Relaxed structures: ScGaO3

In ScGaO3, one Ga atom in 8 was replaced by Si, Cd or Hg. All runs used one cell of 40 atoms, in which the atoms and the lattice relaxed.

Si substituting for Ga in ScGaO3 (R3c), 1 in 8, relaxed in PBE (VASP):
{"group": "R3", "cell": {"a": 10.454, "c": 14.06}, "sites": [["Ga", "3a", 0, 0, 0.3572], ["Ga", "9b", 0.0022, 0.4959, 0.8578], ["Ga", "9b", 0.01, 0.4981, 0.3631], ["O", "9b", 0.0006, 0.1405, 0.7524], ["O", "9b", 0.0066, 0.688, 0.0808], ["O", "9b", 0.0077, 0.8518, 0.251], ["O", "9b", 0.0083, 0.3593, 0.2547], ["O", "9b", 0.0091, 0.1879, 0.086], ["O", "9b", 0.0107, 0.8196, 0.5843], ["O", "9b", 0.1507, 0.1457, 0.9025], ["O", "9b", 0.1739, 0.4872, 0.085], ["Sc", "3a", 0, 0, 0.1453], ["Sc", "3a", 0, 0, 0.6352], ["Sc", "9b", 0.0012, 0.506, 0.1452], ["Sc", "9b", 0.0064, 0.5064, 0.6431], ["Si", "3a", 0, 0, 0.8447]]}

Cd substituting for Ga in ScGaO3 (R3c), 1 in 8, spin-polarized, relaxed in PBE (VASP):
{"group": "R3", "cell": {"a": 10.54, "c": 14.181}, "sites": [["Cd", "3a", 0, 0, 0.8626], ["Ga", "3a", 0, 0, 0.3552], ["Ga", "9b", 0.0009, 0.5041, 0.8566], ["Ga", "9b", 0.1637, 0.8263, 0.6929], ["O", "9b", 0.0057, 0.3245, 0.5782], ["O", "9b", 0.0061, 0.6528, 0.7542], ["O", "9b", 0.0074, 0.8269, 0.5812], ["O", "9b", 0.0098, 0.1647, 0.7439], ["O", "9b", 0.01, 0.8554, 0.2498], ["O", "9b", 0.0123, 0.185, 0.0804], ["O", "9b", 0.1572, 0.6941, 0.5903], ["O", "9b", 0.1757, 0.0207, 0.4151], ["Sc", "3a", 0, 0, 0.1437], ["Sc", "3a", 0, 0, 0.6441], ["Sc", "9b", 0.0046, 0.4988, 0.1444], ["Sc", "9b", 0.1667, 0.3388, 0.9779]]}

Hg substituting for Ga in ScGaO3 (R3c), 1 in 8, spin-polarized, relaxed in PBE (VASP):
{"group": "R3", "cell": {"a": 10.558, "c": 14.226}, "sites": [["Ga", "3a", 0, 0, 0.354], ["Ga", "9b", 0.0008, 0.5059, 0.8576], ["Ga", "9b", 0.1616, 0.824, 0.6944], ["Hg", "3a", 0, 0, 0.8667], ["O", "9b", 0.0038, 0.3238, 0.5766], ["O", "9b", 0.0047, 0.651, 0.7548], ["O", "9b", 0.0077, 0.8277, 0.5818], ["O", "9b", 0.009, 0.855, 0.249], ["O", "9b", 0.0091, 0.1662, 0.7428], ["O", "9b", 0.0113, 0.1835, 0.0785], ["O", "9b", 0.1523, 0.6936, 0.5904], ["O", "9b", 0.1746, 0.0199, 0.4143], ["Sc", "3a", 0, 0, 0.1428], ["Sc", "3a", 0, 0, 0.6448], ["Sc", "9b", 0.0061, 0.4982, 0.1449], ["Sc", "9b", 0.1648, 0.3401, 0.9786]]}
